Relaxed structures: FePt

Films of FePt with (110) faces were cut to different thicknesses. Each has the bulk's composition, and bare surfaces. Indices refer to the conventional cell of the ordered crystal (P4/mmm). On the cubic axes of the simpler crystal in which Fe and Pt aren't told apart, (110) is of the type {100}. The in-plane lattice was held at the bulk's, and all atoms relaxed.

The (110) surface of FePt (P4/mmm), 5.7 Å film, spin-polarized, relaxed in PBEsol (VASP):
6
Lattice="3.7208 0 0 0 3.7943 0 0 0 16.7943" pbc="T T F"
Pt 1.86 0 6.528
Fe 0 1.897 6.562
Fe 0 0 8.397
Pt 1.86 1.897 8.397
Fe 0 1.897 10.232
Pt 1.86 0 10.267

The (110) surface of FePt (P4/mmm), 7.6 Å film, spin-polarized, relaxed in PBEsol (VASP):
8
Lattice="3.7208 0 0 0 3.7943 0 0 0 18.6915" pbc="T T F"
Pt 1.86 0 6.529
Fe 0 1.897 6.573
Fe 0 0 8.364
Pt 1.86 1.897 8.402
Pt 1.86 0 10.289
Fe 0 1.897 10.328
Fe 0 0 12.118
Pt 1.86 1.897 12.163

The (110) surface of FePt (P4/mmm), 9.5 Å film, spin-polarized, relaxed in PBEsol (VASP):
10
Lattice="3.7208 0 0 0 3.7943 0 0 0 20.5886" pbc="T T F"
Pt 1.86 0 6.533
Fe 0 1.897 6.588
Fe 0 0 8.362
Pt 1.86 1.897 8.407
Pt 1.86 0 10.294
Fe 0 1.897 10.294
Fe 0 0 12.227
Pt 1.86 1.897 12.181
Fe 0 1.897 14.001
Pt 1.86 0 14.056

The (110) surface of FePt (P4/mmm), 11.4 Å film, spin-polarized, relaxed in PBEsol (VASP):
12
Lattice="3.7208 0 0 0 3.7943 0 0 0 22.4858" pbc="T T F"
Pt 1.86 0 6.528
Fe 0 1.897 6.592
Fe 0 0 8.368
Pt 1.86 1.897 8.404
Pt 1.86 0 10.296
Fe 0 1.897 10.298
Fe 0 0 12.187
Pt 1.86 1.897 12.19
Pt 1.86 0 14.082
Fe 0 1.897 14.118
Fe 0 0 15.894
Pt 1.86 1.897 15.958
